Relaxed structures: Ge3Bi12SiTe20

A second Si atom was put on Te sites at different distances from the first, in Si-doped GeBi4Te7. All runs used one cell of 36 atoms, in which the atoms and the lattice relaxed.

Ge3Bi12SiTe20 (P31m), relaxed in r2SCAN+rVV10:
{"group": "P31m", "cell": {"a": 7.514, "c": 23.942}, "sites": [["Bi", "3c", 0, 0.3342, 0.583], ["Bi", "3c", 0, 0.3345, 0.8472], ["Bi", "3c", 0, 0.6659, 0.4099], ["Bi", "3c", 0, 0.6894, 0.1637], ["Ge", "1a", 0, 0, 0.005], ["Ge", "2b", "1/3", "2/3", 0.0044], ["Si", "1a", 0, 0, 0.2278], ["Te", "1a", 0, 0, 0.4946], ["Te", "1a", 0, 0, 0.773], ["Te", "2b", "1/3", "2/3", 0.2293], ["Te", "2b", "1/3", "2/3", 0.4963], ["Te", "2b", "1/3", "2/3", 0.7733], ["Te", "3c", 0, 0.3259, 0.3361], ["Te", "3c", 0, 0.3319, 0.0693], ["Te", "3c", 0, 0.665, 0.9325], ["Te", "3c", 0, 0.6661, 0.6559]]}

Ge3Bi12SiTe20 (P31m), relaxed in rVV10:
{"group": "P31m", "cell": {"a": 7.696, "c": 23.981}, "sites": [["Bi", "3c", 0, 0.316, 0.8347], ["Bi", "3c", 0, 0.3339, 0.5898], ["Bi", "3c", 0, 0.6654, 0.415], ["Bi", "3c", 0, 0.6664, 0.1558], ["Ge", "1a", 0, 0, 0.9958], ["Ge", "2b", "1/3", "2/3", 0.996], ["Si", "1a", 0, 0, 0.7732], ["Te", "1a", 0, 0, 0.231], ["Te", "1a", 0, 0, 0.5054], ["Te", "2b", "1/3", "2/3", 0.2303], ["Te", "2b", "1/3", "2/3", 0.5029], ["Te", "2b", "1/3", "2/3", 0.7674], ["Te", "3c", 0, 0.3342, 0.3413], ["Te", "3c", 0, 0.335, 0.0699], ["Te", "3c", 0, 0.6679, 0.9293], ["Te", "3c", 0, 0.6761, 0.6648]]}

Ge3Bi12Si2Te19 (Cm), close pair, relaxed in r2SCAN+rVV10:
{"group": "Cm", "cell": {"a": 7.619, "b": 12.978, "c": 23.586, "beta": 91.01}, "sites": [["Bi", "2a", 0.1728, 0.5, 0.1675], ["Bi", "2a", 0.1864, 0.5, 0.4201], ["Bi", "2a", 0.3286, 0, 0.8493], ["Bi", "2a", 0.3565, 0, 0.5803], ["Bi", "4b", 0.1439, 0.1594, 0.1669], ["Bi", "4b", 0.1905, 0.1542, 0.3914], ["Bi", "4b", 0.3271, 0.3336, 0.8492], ["Bi", "4b", 0.3394, 0.3313, 0.5802], ["Ge", "2a", 0.4883, 0.5, 0.0095], ["Ge", "4b", 0.4837, 0.1663, 0.0074], ["Si", "2a", 0.0102, 0, 0.2315], ["Si", "2a", 0.2233, 0, 0.306], ["Te", "2a", 0.0027, 0, 0.4912], ["Te", "2a", 0.0031, 0, 0.7753], ["Te", "2a", 0.1738, 0.5, 0.9375], ["Te", "2a", 0.1775, 0.5, 0.6543], ["Te", "2a", 0.3402, 0, 0.0765], ["Te", "4b", 0.0081, 0.3306, 0.4934], ["Te", "4b", 0.1745, 0.1686, 0.9366], ["Te", "4b", 0.1763, 0.1656, 0.6535], ["Te", "4b", 0.3392, 0.3397, 0.334], ["Te", "4b", 0.3422, 0.3352, 0.0752], ["Te", "4b", 0.4932, 0.1587, 0.2372], ["Te", "4b", 0.4999, 0.1664, 0.7756]]}

Ge3Bi12Si2Te19 (Cm), close pair, relaxed in rVV10:
{"group": "Cm", "cell": {"a": 7.808, "b": 13.297, "c": 23.644, "beta": 91.18}, "sites": [["Bi", "2a", 0.1439, 0.5, 0.4166], ["Bi", "2a", 0.1727, 0.5, 0.1555], ["Bi", "2a", 0.313, 0, 0.5803], ["Bi", "2a", 0.3328, 0, 0.834], ["Bi", "4b", 0.1602, 0.1687, 0.4171], ["Bi", "4b", 0.1735, 0.1671, 0.1551], ["Bi", "4b", 0.3132, 0.3427, 0.6039], ["Bi", "4b", 0.3526, 0.3399, 0.8318], ["Ge", "2a", 0.0176, 0, 0.9929], ["Ge", "4b", 0.0138, 0.3327, 0.9944], ["Si", "2a", 0.2908, 0.5, 0.6877], ["Si", "2a", 0.4841, 0.5, 0.7668], ["Te", "2a", 0.1522, 0.5, 0.9237], ["Te", "2a", 0.3217, 0, 0.342], ["Te", "2a", 0.3243, 0, 0.0666], ["Te", "2a", 0.4986, 0.5, 0.2296], ["Te", "2a", 0.4999, 0.5, 0.5061], ["Te", "4b", 0.0005, 0.3333, 0.2298], ["Te", "4b", 0.003, 0.3388, 0.7622], ["Te", "4b", 0.1557, 0.1651, 0.9249], ["Te", "4b", 0.1621, 0.1616, 0.6651], ["Te", "4b", 0.3227, 0.3321, 0.0671], ["Te", "4b", 0.3237, 0.3346, 0.3428], ["Te", "4b", 0.4932, 0.1682, 0.5048]]}

Ge3Bi12Si2Te19 (P31m), middle pair, relaxed in r2SCAN+rVV10:
{"group": "P31m", "cell": {"a": 7.417, "c": 24.14}, "sites": [["Bi", "3c", 0, 0.332, 0.5935], ["Bi", "3c", 0, 0.3637, 0.8248], ["Bi", "3c", 0, 0.6655, 0.1535], ["Bi", "3c", 0, 0.6676, 0.4193], ["Ge", "1a", 0, 0, 0.995], ["Ge", "2b", "1/3", "2/3", 0.9918], ["Si", "2b", "1/3", "2/3", 0.7648], ["Te", "1a", 0, 0, 0.2277], ["Te", "1a", 0, 0, 0.5063], ["Te", "1a", 0, 0, 0.7697], ["Te", "2b", "1/3", "2/3", 0.2289], ["Te", "2b", "1/3", "2/3", 0.5078], ["Te", "3c", 0, 0.3326, 0.3458], ["Te", "3c", 0, 0.3341, 0.0684], ["Te", "3c", 0, 0.6575, 0.6685], ["Te", "3c", 0, 0.6666, 0.931]]}

Ge3Bi12Si2Te19 (P31m), middle pair, relaxed in rVV10:
{"group": "P31m", "cell": {"a": 7.6, "c": 24.228}, "sites": [["Bi", "3c", 0, 0.3321, 0.5923], ["Bi", "3c", 0, 0.3596, 0.8257], ["Bi", "3c", 0, 0.6651, 0.1561], ["Bi", "3c", 0, 0.6679, 0.4166], ["Ge", "1a", 0, 0, 0.9959], ["Ge", "2b", "1/3", "2/3", 0.9916], ["Si", "2b", "1/3", "2/3", 0.7665], ["Te", "1a", 0, 0, 0.231], ["Te", "1a", 0, 0, 0.505], ["Te", "1a", 0, 0, 0.7675], ["Te", "2b", "1/3", "2/3", 0.2323], ["Te", "2b", "1/3", "2/3", 0.5064], ["Te", "3c", 0, 0.3327, 0.3426], ["Te", "3c", 0, 0.3328, 0.0711], ["Te", "3c", 0, 0.6578, 0.6679], ["Te", "3c", 0, 0.666, 0.9299]]}

Ge3Bi12Si2Te19 (P31m), far pair, relaxed in r2SCAN+rVV10 (doubtful: the cells may differ in a second way, such as a distortion that only some of them made, so their differences needn't come from the stated change):
{"group": "P31m", "cell": {"a": 7.504, "c": 24.052}, "sites": [["Bi", "3c", 0, 0.2992, 0.4232], ["Bi", "3c", 0, 0.3101, 0.1549], ["Bi", "3c", 0, 0.6655, 0.8446], ["Bi", "3c", 0, 0.684, 0.5776], ["Ge", "1a", 0, 0, 0.0013], ["Ge", "2b", "1/3", "2/3", 0.9997], ["Si", "1a", 0, 0, 0.2872], ["Si", "1a", 0, 0, 0.4939], ["Te", "1a", 0, 0, 0.7728], ["Te", "2b", "1/3", "2/3", 0.2219], ["Te", "2b", "1/3", "2/3", 0.4957], ["Te", "2b", "1/3", "2/3", 0.7716], ["Te", "3c", 0, 0.3312, 0.9319], ["Te", "3c", 0, 0.3385, 0.65], ["Te", "3c", 0, 0.6545, 0.0681], ["Te", "3c", 0, 0.6818, 0.3389]]}

Ge3Bi12Si2Te19 (P31m), far pair, relaxed in rVV10 (doubtful: the cells may differ in a second way, such as a distortion that only some of them made, so their differences needn't come from the stated change):
{"group": "P31m", "cell": {"a": 7.693, "c": 23.945}, "sites": [["Bi", "3c", 0, 0.3168, 0.4199], ["Bi", "3c", 0, 0.3338, 0.1598], ["Bi", "3c", 0, 0.6809, 0.8431], ["Bi", "3c", 0, 0.7007, 0.5771], ["Ge", "1a", 0, 0, 0.0034], ["Ge", "2b", "1/3", "2/3", 0.0004], ["Si", "1a", 0, 0, 0.5049], ["Si", "1a", 0, 0, 0.7154], ["Te", "1a", 0, 0, 0.2329], ["Te", "2b", "1/3", "2/3", 0.2334], ["Te", "2b", "1/3", "2/3", 0.503], ["Te", "2b", "1/3", "2/3", 0.7726], ["Te", "3c", 0, 0.3188, 0.6624], ["Te", "3c", 0, 0.3474, 0.9293], ["Te", "3c", 0, 0.6614, 0.3461], ["Te", "3c", 0, 0.6699, 0.0704]]}

GeBi4Te7 (P31m), relaxed in r2SCAN+rVV10:
{"group": "P31m", "cell": {"a": 7.555, "c": 24.264}, "sites": [["Bi", "3c", 0, 0.3333, 0.5846], ["Bi", "3c", 0, 0.3333, 0.8467], ["Bi", "3c", 0, "2/3", 0.4154], ["Bi", "3c", 0, 0.6667, 0.1533], ["Ge", "1a", 0, 0, 0], ["Ge", "2b", "1/3", "2/3", 0], ["Te", "1a", 0, 0, 0.2247], ["Te", "1a", 0, 0, 0.5], ["Te", "1a", 0, 0, 0.7753], ["Te", "2b", "1/3", "2/3", 0.2247], ["Te", "2b", "1/3", "2/3", 0.5], ["Te", "2b", "1/3", "2/3", 0.7753], ["Te", "3c", 0, 0.3333, 0.0675], ["Te", "3c", 0, 0.3333, 0.3439], ["Te", "3c", 0, 0.6667, 0.9325], ["Te", "3c", 0, 0.6667, 0.6561]]}
